Magnetic moments of DyFe3Ga9 (C2/m)

The starting structure is that of YFe3Al9 (C2/m), with Y replaced by Dy, and Al replaced by Ga.

Method
VASP relaxed the atoms and the lattice in PBE, with PBE PAW potentials (Fe_pv, Ga_d, Dy_3), a 520 eV cutoff, Gaussian smearing of 0.1 eV and 6×6×4 k-points along the computed cell's own vectors. The spins are collinear and spin–orbit coupling is left out, so no moment has an orbital part. An atom's moment is the part within a sphere round it, so the atoms' moments needn't add up to the cell's. In a test, such moments on V to Ni lay typically 0.2 to 0.4 μB from measured ordered moments. In a test, a search of spin orders like the one below ended with antiparallel spins for three in four known antiferromagnets, and with parallel ones for seven in eight ferromagnets.

Computing times, on virtual CPUs of a shared server
Method | k-points | Work | Runs | Total CPU time
PBE (VASP) | 6×6×4 | 1 cell of 13 atoms, relaxed | 6 | 14 h
A total includes any relaxation, mostly from another method's geometry, and further runs for band edges, spin states, other properties or references, whose cells and meshes can differ.

The 4f electrons of Dy are frozen in the core, as in Dy³⁺, so no computed moment includes theirs. By Hund's rules the free ion has 10 μB, from spin and orbit together, and a crystal's field can lower that. The PBE formation energy is against the pure elements, each relaxed by the same method, and has no fitted corrections. In a test on known compounds, such values lay typically 0.05 eV per atom from measured enthalpies, and over 0.18 in one case of ten. It doesn't show whether the crystal is stable against other compounds.

Structure
The crystal is monoclinic, C2/m (No. 12), with a = 5.079 Å, b = 12.597 Å, c = 6.701 Å, β = 110.7°. These and the sites are of the conventional cell, and the computed one has 13 atoms.

Element | Site | Position | Spin moment in PBE, without the 4f electrons of Dy (μB)
Fe | 2d | 0, 1/2, 1/2 | 0.87
Fe | 4e | 1/4, 1/4, 0 | 1.66
Ga | 8j | 0.0929, 0.3899, 0.2099 | −0.04
Ga | 8j | 0.1788, 0.1784, 0.3371 | −0.03
Ga | 2c | 0, 0, 1/2 | −0.01
Dy | 2a | 0, 0, 0 | −0.09

Results
Property | Method and value
Net spin moment of the 13-atom cell, without the 4f electrons of Dy | PBE gives 3.64 μB
Formation energy | PBE gives −0.228 eV/atom
Volume | PBE gives 15.42 Å³ per atom

In PBE the state given has parallel spins, and no gap or one of under 0.1 eV. Its spins started with sizes of 3 μB on Fe. The crystal was first relaxed from a start with parallel spins, and two other patterns of signs were then tried at that geometry. The first state is the one given. The nearest other had antiparallel spins that cancel, and lay 7 meV per atom of Fe above it. So small a difference leaves the true order open. The relaxation kept the symmetry of the atoms and their starting spins. Any distortions of under 0.02 Å were then averaged out.